Relaxed structures: In2Ga3AlSb6

In In2Ga3AlSb6, one Al atom in 4 was replaced by Mg or Si. All runs used one cell of 48 atoms, in which the atoms and the lattice relaxed.

In2Ga3AlSb6 (Pm), relaxed in r2SCAN:
{"group": "Pm", "cell": {"a": 7.692, "b": 4.437, "c": 10.882, "beta": 90.09}, "sites": [["Al", "1a", 0.3361, 0, 0.6667], ["Ga", "1a", 0.6623, 0, 0.3266], ["Ga", "1b", 0.1713, 0.5, 0.3393], ["Ga", "1b", 0.4971, 0.5, 0.0006], ["In", "1a", 0.0037, 0, 0.0063], ["In", "1b", 0.8313, 0.5, 0.6613], ["Sb", "1a", 0.0021, 0, 0.2652], ["Sb", "1a", 0.3456, 0, 0.9136], ["Sb", "1a", 0.6524, 0, 0.5701], ["Sb", "1b", 0.1801, 0.5, 0.5844], ["Sb", "1b", 0.4975, 0.5, 0.246], ["Sb", "1b", 0.8206, 0.5, 0.9198]]}

In2Ga3AlSb6 (Pm), relaxed in PBEsol:
{"group": "Pm", "cell": {"a": 7.67, "b": 4.414, "c": 10.851, "beta": 90.14}, "sites": [["Al", "1a", 0.3362, 0, 0.6672], ["Ga", "1a", 0.6629, 0, 0.326], ["Ga", "1b", 0.1715, 0.5, 0.3388], ["Ga", "1b", 0.4971, 0.5, 0.0014], ["In", "1a", 0.0042, 0, 0.0067], ["In", "1b", 0.8317, 0.5, 0.6615], ["Sb", "1a", 0.0019, 0, 0.2651], ["Sb", "1a", 0.3454, 0, 0.9139], ["Sb", "1a", 0.6522, 0, 0.5696], ["Sb", "1b", 0.1797, 0.5, 0.584], ["Sb", "1b", 0.4972, 0.5, 0.2463], ["Sb", "1b", 0.82, 0.5, 0.9195]]}

In2Ga3AlSb6 (Pm), relaxed in r2SCAN+D3(BJ)-ATM:
{"group": "Pm", "cell": {"a": 7.659, "b": 4.417, "c": 10.837, "beta": 90.09}, "sites": [["Al", "1a", 0.336, 0, 0.6668], ["Ga", "1a", 0.6623, 0, 0.3264], ["Ga", "1b", 0.1714, 0.5, 0.3394], ["Ga", "1b", 0.497, 0.5, 0.0006], ["In", "1a", 0.0038, 0, 0.0065], ["In", "1b", 0.8313, 0.5, 0.6613], ["Sb", "1a", 0.0021, 0, 0.2654], ["Sb", "1a", 0.3457, 0, 0.9136], ["Sb", "1a", 0.6522, 0, 0.5699], ["Sb", "1b", 0.1802, 0.5, 0.5844], ["Sb", "1b", 0.4974, 0.5, 0.2459], ["Sb", "1b", 0.8205, 0.5, 0.9198]]}

In2Ga3AlSb6 (Pm), relaxed in HSE06:
{"group": "Pm", "cell": {"a": 7.691, "b": 4.434, "c": 10.882, "beta": 90.05}, "sites": [["Al", "1a", 0.3359, 0, 0.6668], ["Ga", "1a", 0.6623, 0, 0.327], ["Ga", "1b", 0.1711, 0.5, 0.3391], ["Ga", "1b", 0.4974, 0.5, 0.0003], ["In", "1a", 0.0036, 0, 0.006], ["In", "1b", 0.8314, 0.5, 0.6615], ["Sb", "1a", 0.0018, 0, 0.2646], ["Sb", "1a", 0.3453, 0, 0.9136], ["Sb", "1a", 0.6526, 0, 0.571], ["Sb", "1b", 0.1798, 0.5, 0.5844], ["Sb", "1b", 0.4974, 0.5, 0.246], ["Sb", "1b", 0.8212, 0.5, 0.9197]]}

Mg substituting for Al in In2Ga3AlSb6 (Pm), 1 in 4, relaxed in r2SCAN:
48
Lattice="-7.7021 8.8885 -0.0036 -7.7021 -8.8885 -0.0036 7.7073 0 10.9088" pbc="T T T"
In -7.679 -4.429 0.04
Ga -11.575 -2.228 -0.003
Ga -3.872 -2.217 0.049
Ga -11.575 2.228 -0.003
Ga -3.872 2.217 0.049
In -7.679 4.429 0.04
In -7.655 0 0.07
In 0.021 0 0.08
Sb -11.575 -2.215 2.675
Sb -3.848 -2.242 2.715
Sb -11.575 2.215 2.675
Sb -3.848 2.242 2.715
Sb -7.695 -4.422 2.857
Sb -7.676 0 2.883
Sb 0.027 0 2.903
Sb -7.695 4.422 2.857
Ga -2.595 -4.469 3.584
Ga -10.283 0 3.559
Ga -2.594 0 3.57
Ga -2.595 4.469 3.584
Ga -6.401 -6.63 3.69
Ga -6.378 -2.221 3.695
Ga -6.378 2.221 3.695
Ga -6.401 6.63 3.69
Sb -2.69 -4.482 6.233
Sb -10.345 0 6.187
Sb -2.652 0 6.226
Sb -2.69 4.482 6.233
Sb 1.356 -2.294 6.335
Sb 1.356 2.294 6.335
Sb -6.293 -2.207 6.368
Sb -6.293 2.207 6.368
In -1.276 -6.698 7.203
In -1.298 -2.26 7.181
In -1.298 2.26 7.181
In -1.276 6.698 7.203
Al -5.137 -4.437 7.257
Al -5.097 0 7.267
Mg 2.537 0 7.299
Al -5.137 4.437 7.257
Sb -1.379 -6.666 10.029
Sb 2.672 -4.433 9.962
Sb -1.378 -2.206 10.005
Sb -5.036 0 9.965
Sb -1.378 2.206 10.005
Sb 2.672 4.433 9.962
Sb -1.379 6.666 10.029
Sb 2.695 0 10.064

Mg substituting for Al in In2Ga3AlSb6 (Pm), 1 in 4, relaxed in PBEsol:
48
Lattice="-7.6637 8.8503 -0.0006 -7.6637 -8.8503 -0.0006 7.6646 0 10.86" pbc="T T T"
In -7.641 -4.408 0.04
Ga -11.517 -2.218 0.003
Ga -11.517 2.218 0.003
In -7.641 4.408 0.04
Ga -3.852 -2.212 0.057
In -7.617 0 0.076
In 0.021 0 0.081
Ga -3.852 2.212 0.057
Sb -11.517 -2.205 2.669
Sb -3.828 -2.234 2.71
Sb -11.517 2.205 2.669
Sb -3.828 2.234 2.71
Sb -7.657 -4.403 2.844
Sb -7.657 4.403 2.844
Sb -7.639 0 2.876
Sb 0.028 0 2.89
Ga -10.233 0 3.545
Ga -2.58 0 3.549
Ga -2.581 -4.451 3.568
Ga -2.581 4.451 3.568
Ga -6.369 -6.601 3.668
Ga -6.348 -2.213 3.678
Ga -6.348 2.213 3.678
Ga -6.369 6.601 3.668
Sb -2.68 -4.468 6.208
Sb -10.308 0 6.165
Sb -2.64 0 6.196
Sb -2.68 4.468 6.208
Sb 1.346 -2.283 6.302
Sb -6.266 -2.197 6.341
Sb -6.266 2.197 6.341
Sb 1.346 2.283 6.302
In -1.295 -2.251 7.149
In -1.295 2.251 7.149
In -1.272 -6.674 7.175
Al -5.117 -4.418 7.234
Al -5.075 0 7.243
Al -5.117 4.418 7.234
In -1.272 6.674 7.175
Mg 2.51 0 7.282
Sb 2.656 -4.414 9.922
Sb -5.015 0 9.929
Sb 2.656 4.414 9.922
Sb -1.376 -6.638 9.986
Sb -1.374 -2.194 9.958
Sb 2.681 0 10.032
Sb -1.374 2.194 9.958
Sb -1.376 6.638 9.986

Mg substituting for Al in In2Ga3AlSb6 (Pm), 1 in 4, relaxed in r2SCAN+D3(BJ)-ATM:
48
Lattice="-7.6683 8.8498 -0.0049 -7.6683 -8.8498 -0.0049 7.6753 0 10.8629" pbc="T T T"
In -7.644 -4.41 0.039
Ga -11.525 -2.219 -0.005
Ga -3.855 -2.209 0.049
Ga -11.525 2.219 -0.005
Ga -3.855 2.209 0.049
In -7.644 4.41 0.039
In -7.621 0 0.069
In 0.022 0 0.081
Sb -11.524 -2.205 2.661
Sb -3.831 -2.233 2.703
Sb -11.524 2.205 2.661
Sb -3.831 2.233 2.703
Sb -7.66 -4.403 2.845
Sb -7.66 4.403 2.845
Sb -7.642 0 2.872
Sb 0.028 0 2.893
Ga -10.239 0 3.539
Ga -2.583 -4.45 3.566
Ga -2.582 0 3.551
Ga -2.583 4.45 3.566
Ga -6.372 -6.602 3.672
Ga -6.349 -2.212 3.678
Ga -6.349 2.212 3.678
Ga -6.372 6.602 3.672
Sb -2.678 -4.464 6.204
Sb -10.304 0 6.157
Sb -2.64 0 6.196
Sb -2.678 4.464 6.204
Sb 1.353 -2.283 6.308
Sb -6.264 -2.197 6.34
Sb -6.264 2.197 6.34
Sb 1.353 2.283 6.308
In -1.291 -2.25 7.148
In -1.291 2.25 7.148
In -1.27 -6.67 7.171
Al -5.114 -4.418 7.226
Al -5.074 0 7.236
Al -5.114 4.418 7.226
In -1.27 6.67 7.171
Mg 2.524 0 7.271
Sb 2.664 -4.414 9.919
Sb -5.011 0 9.921
Sb 2.664 4.414 9.919
Sb -1.371 -6.637 9.985
Sb -1.371 -2.196 9.961
Sb 2.687 0 10.022
Sb -1.371 2.196 9.961
Sb -1.371 6.637 9.985

Mg substituting for Al in In2Ga3AlSb6 (Pm), 1 in 4, relaxed in HSE06:
48
Lattice="-7.7057 8.8725 -0.0041 -7.7057 -8.8725 -0.0041 7.7116 0 10.9153" pbc="T T T"
In -7.681 -4.422 0.037
Ga -11.578 -2.224 -0.004
Ga -3.871 -2.213 0.048
Ga -11.578 2.224 -0.004
Ga -3.871 2.213 0.048
In -7.681 4.422 0.037
In -7.657 0 0.068
In 0.024 0 0.075
Sb -11.581 -2.21 2.677
Sb -3.851 -2.238 2.717
Sb -11.581 2.21 2.677
Sb -3.851 2.238 2.717
Sb -7.701 -4.414 2.851
Sb -7.683 0 2.876
Sb 0.024 0 2.894
Sb -7.701 4.414 2.851
Ga -2.595 -4.461 3.589
Ga -10.283 0 3.568
Ga -2.592 0 3.577
Ga -2.595 4.461 3.589
Ga -6.404 -6.62 3.687
Ga -6.38 -2.217 3.692
Ga -6.38 2.217 3.692
Ga -6.404 6.62 3.687
Sb -2.692 -4.476 6.244
Sb -10.351 0 6.198
Sb -2.655 0 6.237
Sb -2.692 4.476 6.244
Sb 1.35 -2.292 6.335
Sb 1.35 2.292 6.335
Sb -6.297 -2.204 6.369
Sb -6.297 2.204 6.369
In -1.269 -6.687 7.212
In -1.295 -2.256 7.19
In -1.295 2.256 7.19
In -1.269 6.687 7.212
Al -5.138 -4.431 7.264
Al -5.098 0 7.273
Mg 2.54 0 7.307
Al -5.138 4.431 7.264
Sb -1.378 -6.654 10.031
Sb 2.67 -4.425 9.967
Sb -1.377 -2.203 10.008
Sb -5.042 0 9.968
Sb -1.377 2.203 10.008
Sb 2.67 4.425 9.967
Sb -1.378 6.654 10.031
Sb 2.689 0 10.071

Si substituting for Al in In2Ga3AlSb6 (Pm), 1 in 4, relaxed in r2SCAN:
48
Lattice="-7.7235 8.8726 0.0162 -7.7235 -8.8726 0.0162 7.7006 0 10.8668" pbc="T T T"
Ga -11.603 -2.212 0.034
Ga -11.603 2.212 0.034
In -7.683 -4.447 0.117
In -7.719 0 0.097
In 0.038 0 0.066
In -7.683 4.447 0.117
Sb -11.608 -2.227 2.703
Sb -3.91 -2.203 2.671
Sb -11.608 2.227 2.703
Sb -3.91 2.203 2.671
Sb -7.712 -4.453 2.938
Sb -7.723 0 2.928
Sb -0.007 0 2.883
Sb -7.712 4.453 2.938
Ga -2.616 -4.415 3.53
Ga -10.362 0 3.548
Ga -2.624 0 3.537
Ga -2.616 4.415 3.53
Ga -6.389 -6.686 3.678
Ga -6.413 -2.221 3.697
Ga -6.413 2.221 3.697
Ga -6.389 6.686 3.678
Sb -2.688 -4.405 6.193
Sb -10.454 0 6.238
Sb -2.719 0 6.197
Sb -2.688 4.405 6.193
Sb -6.362 -2.23 6.37
Sb 1.404 -2.171 6.362
Sb -6.362 2.23 6.37
Sb 1.404 2.171 6.362
In -1.332 -6.626 7.211
In -1.313 -2.185 7.223
In -1.313 2.185 7.223
In -1.332 6.626 7.211
Al -5.111 -4.437 7.279
Al -5.153 0 7.268
Si 2.605 0 7.25
Al -5.111 4.437 7.279
Sb 2.642 -4.446 9.941
Sb 2.633 0 9.899
Sb 2.642 4.446 9.941
Sb -1.403 -6.653 10.019
Sb -1.404 -2.233 10.033
Sb -5.075 0 9.951
Sb -1.404 2.233 10.033
Sb -1.403 6.653 10.019
Ga 3.825 -2.234 10.86
Ga 3.825 2.234 10.86

Si substituting for Al in In2Ga3AlSb6 (Pm), 1 in 4, relaxed in PBEsol:
48
Lattice="-7.683 8.8358 0.022 -7.683 -8.8358 0.022 7.652 0 10.8168" pbc="T T T"
Ga -11.542 -2.203 0.045
Ga -11.542 2.203 0.045
In -7.641 -4.431 0.125
In -7.677 0 0.101
In 0.04 0 0.063
In -7.641 4.431 0.125
Sb -11.548 -2.219 2.702
Sb -3.893 -2.192 2.662
Sb -11.548 2.219 2.702
Sb -3.893 2.192 2.662
Sb -7.672 -4.435 2.933
Sb -7.684 0 2.919
Sb -0.009 0 2.867
Sb -7.672 4.435 2.933
Ga -2.605 -4.394 3.513
Ga -10.31 0 3.54
Ga -2.611 0 3.524
Ga -2.605 4.394 3.513
Ga -6.356 -6.66 3.669
Ga -6.381 -2.211 3.687
Ga -6.381 2.211 3.687
Ga -6.356 6.66 3.669
Sb -2.678 -4.383 6.165
Sb -10.404 0 6.219
Sb -2.71 0 6.173
Sb -2.678 4.383 6.165
Sb -6.338 -2.221 6.348
Sb 1.391 -2.162 6.334
Sb -6.338 2.221 6.348
Sb 1.391 2.162 6.334
In -1.335 -6.596 7.182
In -1.309 -2.174 7.197
Al -5.135 0 7.246
Si 2.584 0 7.222
In -1.309 2.174 7.197
In -1.335 6.596 7.182
Al -5.091 -4.418 7.257
Al -5.091 4.418 7.257
Sb 2.62 -4.429 9.903
Sb -5.054 0 9.918
Sb 2.611 0 9.857
Sb 2.62 4.429 9.903
Sb -1.403 -6.626 9.976
Sb -1.403 -2.226 9.993
Sb -1.403 2.226 9.993
Sb -1.403 6.626 9.976
Ga 3.795 -2.223 10.813
Ga 3.795 2.223 10.813

Si substituting for Al in In2Ga3AlSb6 (Pm), 1 in 4, relaxed in r2SCAN+D3(BJ)-ATM:
48
Lattice="-7.6905 8.834 0.0165 -7.6905 -8.834 0.0165 7.6672 0 10.8185" pbc="T T T"
Ga -11.555 -2.203 0.035
Ga -11.555 2.203 0.035
In -7.649 -4.429 0.12
In -7.684 0 0.099
In 0.04 0 0.067
In -7.649 4.429 0.12
Sb -11.559 -2.218 2.692
Sb -3.895 -2.193 2.659
Sb -11.559 2.218 2.692
Sb -3.895 2.193 2.659
Sb -7.679 -4.434 2.929
Sb -7.69 0 2.918
Sb -0.006 0 2.872
Sb -7.679 4.434 2.929
Ga -2.606 -4.395 3.511
Ga -10.318 0 3.53
Ga -2.613 0 3.519
Ga -2.606 4.395 3.511
Ga -6.361 -6.657 3.663
Ga -6.385 -2.211 3.681
Ga -6.385 2.211 3.681
Ga -6.361 6.657 3.663
Sb -2.677 -4.386 6.162
Sb -10.41 0 6.208
Sb -2.708 0 6.167
Sb -2.677 4.386 6.162
Sb -6.335 -2.22 6.343
Sb 1.398 -2.162 6.334
Sb -6.335 2.22 6.343
Sb 1.398 2.162 6.334
In -1.326 -6.596 7.178
Al -5.09 -4.417 7.247
In -1.306 -2.175 7.191
Al -5.132 0 7.236
Si 2.593 0 7.219
In -1.306 2.175 7.191
Al -5.09 4.417 7.247
In -1.326 6.596 7.178
Sb 2.63 -4.427 9.897
Sb -5.052 0 9.908
Sb 2.621 0 9.856
Sb 2.63 4.427 9.897
Sb -1.399 -6.624 9.975
Sb -1.399 -2.224 9.989
Sb -1.399 2.224 9.989
Sb -1.399 6.624 9.975
Ga 3.806 -2.223 10.813
Ga 3.806 2.223 10.813

Si substituting for Al in In2Ga3AlSb6 (Pm), 1 in 4, relaxed in HSE06:
48
Lattice="-7.724 8.8679 0.0134 -7.724 -8.8679 0.0134 7.7051 0 10.8728" pbc="T T T"
Ga -11.602 -2.211 0.026
Ga -11.602 2.211 0.026
In -7.685 -4.444 0.11
In -7.719 0 0.09
In 0.037 0 0.063
In -7.685 4.444 0.11
Sb -11.608 -2.226 2.7
Sb -3.908 -2.202 2.671
Sb -11.608 2.226 2.7
Sb -3.908 2.202 2.671
Sb -7.713 -4.45 2.928
Sb -7.724 0 2.917
Sb -0.007 0 2.877
Sb -7.713 4.45 2.928
Ga -2.615 -4.412 3.537
Ga -2.622 0 3.544
Ga -2.615 4.412 3.537
Ga -10.361 0 3.55
Ga -6.389 -6.682 3.675
Ga -6.412 -2.22 3.693
Ga -6.412 2.22 3.693
Ga -6.389 6.682 3.675
Sb -2.684 -4.404 6.204
Sb -10.456 0 6.247
Sb -2.714 0 6.208
Sb -2.684 4.404 6.204
Sb -6.362 -2.228 6.369
Sb 1.406 -2.167 6.366
Sb -6.362 2.228 6.369
Sb 1.406 2.167 6.366
In -1.328 -6.623 7.215
In -1.309 -2.184 7.227
In -1.309 2.184 7.227
In -1.328 6.623 7.215
Al -5.112 -4.434 7.281
Al -5.152 0 7.27
Si 2.604 0 7.255
Al -5.112 4.434 7.281
Sb 2.642 -4.444 9.945
Sb 2.634 0 9.899
Sb 2.642 4.444 9.945
Sb -1.395 -6.65 10.019
Sb -1.396 -2.231 10.033
Sb -5.075 0 9.953
Sb -1.396 2.231 10.033
Sb -1.395 6.65 10.019
Ga 3.832 -2.233 10.862
Ga 3.832 2.233 10.862
